Relaxed structures: HfZrTiN3

One point defect at a time was put into HfZrTiN3: Zr vacancy; Hf vacancy; Zr-on-Hf antisite. The perfect cell has 24 atoms. Its lattice was held, and the atoms relaxed.

HfZrTiN3 (P3m1), relaxed in r2SCAN (VASP):
{"group": "P3m1", "cell": {"a": 3.158, "c": 7.692}, "sites": [["Hf", "1a", 0, 0, 0.6585], ["N", "1a", 0, 0, 0.1826], ["N", "1b", "1/3", "2/3", 0.4945], ["N", "1c", "2/3", "1/3", 0.8245], ["Ti", "1c", "2/3", "1/3", 0.3308], ["Zr", "1b", "1/3", "2/3", 0.0091]]}

A neutral Zr vacancy in HfZrTiN3 (P3m1), 24-atom cell, relaxed in r2SCAN (VASP):
{"group": "P3m1", "cell": {"a": 6.315, "c": 7.692}, "sites": [["Hf", "1c", "2/3", "1/3", 0.6472], ["Hf", "3d", 0.1639, 0.3277, 0.6675], ["N", "1a", 0, 0, 0.4959], ["N", "1b", "1/3", "2/3", 0.8272], ["N", "1c", "2/3", "1/3", 0.1824], ["N", "3d", 0.0052, 0.5026, 0.495], ["N", "3d", 0.1703, 0.3406, 0.183], ["N", "3d", 0.3471, 0.1736, 0.8188], ["Ti", "1b", "1/3", "2/3", 0.3448], ["Ti", "3d", 0.3146, 0.1573, 0.3221], ["Zr", "3d", 0.0015, 0.5008, 0.0115]]}

A neutral Hf vacancy in HfZrTiN3 (P3m1), 24-atom cell, relaxed in r2SCAN (VASP):
{"group": "P3m1", "cell": {"a": 6.315, "c": 7.692}, "sites": [["Hf", "3d", 0.0006, 0.5003, 0.6574], ["N", "1a", 0, 0, 0.1803], ["N", "1b", "1/3", "2/3", 0.4954], ["N", "1c", "2/3", "1/3", 0.8247], ["N", "3d", 0.1756, 0.3512, 0.8345], ["N", "3d", 0.3472, 0.1736, 0.4882], ["N", "3d", 0.5019, 0.0038, 0.1795], ["Ti", "1c", "2/3", "1/3", 0.3226], ["Ti", "3d", 0.1561, 0.3122, 0.3401], ["Zr", "1b", "1/3", "2/3", 0.0191], ["Zr", "3d", 0.3247, 0.1623, 0.0002]]}

A neutral Zr-on-Hf antisite in HfZrTiN3 (P3m1), 24-atom cell, relaxed in r2SCAN (VASP):
{"group": "P3m1", "cell": {"a": 6.315, "c": 7.692}, "sites": [["Hf", "3d", 0.0002, 0.5001, 0.6585], ["N", "1a", 0, 0, 0.1829], ["N", "1b", "1/3", "2/3", 0.4943], ["N", "1c", "2/3", "1/3", 0.8251], ["N", "3d", 0.1695, 0.3391, 0.8273], ["N", "3d", 0.3392, 0.1696, 0.4916], ["N", "3d", 0.5002, 0.0004, 0.1817], ["Ti", "1c", "2/3", "1/3", 0.3316], ["Ti", "3d", 0.1654, 0.3308, 0.3318], ["Zr", "1a", 0, 0, 0.6584], ["Zr", "1b", "1/3", "2/3", 0.0101], ["Zr", "3d", 0.3318, 0.1659, 0.0083]]}

A neutral Zr-on-Hf antisite in HfZrTiN3 (P3m1), 24-atom cell, relaxed in PBEsol (VASP):
{"group": "P3m1", "cell": {"a": 6.272, "c": 7.639}, "sites": [["Hf", "3d", 0.0001, 0.5001, 0.6584], ["N", "1a", 0, 0, 0.1829], ["N", "1b", "1/3", "2/3", 0.4921], ["N", "1c", "2/3", "1/3", 0.8265], ["N", "3d", 0.169, 0.338, 0.8286], ["N", "3d", 0.3382, 0.1691, 0.4898], ["N", "3d", 0.5001, 0.0002, 0.1823], ["Ti", "1c", "2/3", "1/3", 0.332], ["Ti", "3d", 0.1658, 0.3316, 0.3324], ["Zr", "1a", 0, 0, 0.6582], ["Zr", "1b", "1/3", "2/3", 0.0097], ["Zr", "3d", 0.3324, 0.1662, 0.0081]]}
